Ti5Nb (P6/mmm)

Ti5Nb was derived from Ti (P6/mmm) by replacing 16.7% of the Ti by Ta in an ordered pattern, then replacing Ta by Nb.

Structure relaxed by r2SCAN in the program VASP. Also run on that structure: the hybrid HSE06 (VASP) and RPA@r2SCAN (VASP). Relaxed separately: PBEsol (GPAW).

Computing times, on virtual CPUs of a shared Intel Xeon server
Method | k-points | One run
r2SCAN (VASP) | 9×9×7 | not given
r2SCAN (GPAW) | 9×9×7 | 3.2 min on 6 CPUs
PBEsol (GPAW) | 9×9×7 | 3.1 min on 2 CPUs
r2SCAN+rVV10 (VASP) | 9×9×7 | not given
MS0 (VASP) | 9×9×7 | not given
HSE06 (VASP) | 8×8×6 | not given
RPA@r2SCAN (VASP) | n/a | not given
One run is the wall time to compute the 6-atom cell from scratch, at fixed geometry with those k-points, plus any analysis of its bands, orbitals and charges, which differs between methods. HSE06 (VASP) takes its exact exchange from every second k-point along each axis. The RPA's time for a cell covers about twenty starts of its program, on the primitive cell and several k-meshes, which count as one run.

The RPA's numerical error is about 5 meV per atom in a crystal with a clear gap and 15 in one without, or at times three times that, so it doesn't resolve smaller differences. HSE06 tends to make a metal's bands too wide and its moments too large, so a GGA is often nearer to measurement. The density of states is a broadened average over interpolated bands, and can be 20% or more from the value at the Fermi level itself.

Property | r2SCAN | HSE06 | PBEsol | RPA@r2SCAN
Formation energy (eV/atom) | 0.039 | n/a | 0.045 | 0.060
Volume per atom (Å³) | 17.27 | n/a | 16.69 | n/a
Density of states at E_F (states/eV per atom) | 1.05 | 0.63 | 1.18 | n/a

It has no band gap in r2SCAN, and the states at the Fermi level are mainly Ti d. It has none in HSE06 either.

At 0 K, the machine-learned potential MACE-MPA-0 finds no imaginary vibration in a supercell of 48 atoms. In r2SCAN it is unstable against its elements.

data_Ti5Nb
_symmetry_space_group_name_H-M 'P6/mmm'
_symmetry_Int_Tables_number 191
_cell_length_a 4.617
_cell_length_b 4.617
_cell_length_c 5.614
_cell_angle_alpha 90
_cell_angle_beta 90
_cell_angle_gamma 120
loop_
_atom_site_label
_atom_site_fract_x
_atom_site_fract_y
_atom_site_fract_z
Nb1 0 0 0
Ti1 0 0 0.5
Ti2 0.3333 0.6667 0.247